Relaxed structures: W2Mo2SSe7

In W2Mo2SSe7, every W atom was replaced by Nb, Sn or Re. Each began in the structure of W2Mo2SSe7, and the atoms and the lattice relaxed within its symmetry.

W2Mo2SSe7 (P3m1), relaxed in PBE+D3(BJ) (VASP):
{"group": "P3m1", "cell": {"a": 3.263, "c": 25.346}, "sites": [["Mo", "1c", "2/3", "1/3", 0.1207], ["Mo", "1c", "2/3", "1/3", 0.6257], ["S", "1a", 0, 0, 0.061], ["Se", "1a", 0, 0, 0.1875], ["Se", "1a", 0, 0, 0.5594], ["Se", "1a", 0, 0, 0.692], ["Se", "1c", "2/3", "1/3", 0.3067], ["Se", "1c", "2/3", "1/3", 0.4403], ["Se", "1c", "2/3", "1/3", 0.811], ["Se", "1c", "2/3", "1/3", 0.9446], ["W", "1a", 0, 0, 0.3735], ["W", "1a", 0, 0, 0.8777]]}

Sn2Mo2SSe7 (P3m1), relaxed in PBE+D3(BJ) (VASP):
{"group": "P3m1", "cell": {"a": 3.487, "c": 24.888}, "sites": [["Mo", "1c", "2/3", "1/3", 0.1203], ["Mo", "1c", "2/3", "1/3", 0.626], ["S", "1a", 0, 0, 0.0625], ["Se", "1a", 0, 0, 0.1857], ["Se", "1a", 0, 0, 0.5614], ["Se", "1a", 0, 0, 0.6905], ["Se", "1c", "2/3", "1/3", 0.3013], ["Se", "1c", "2/3", "1/3", 0.4457], ["Se", "1c", "2/3", "1/3", 0.8054], ["Se", "1c", "2/3", "1/3", 0.9499], ["Sn", "1a", 0, 0, 0.3736], ["Sn", "1a", 0, 0, 0.8778]]}
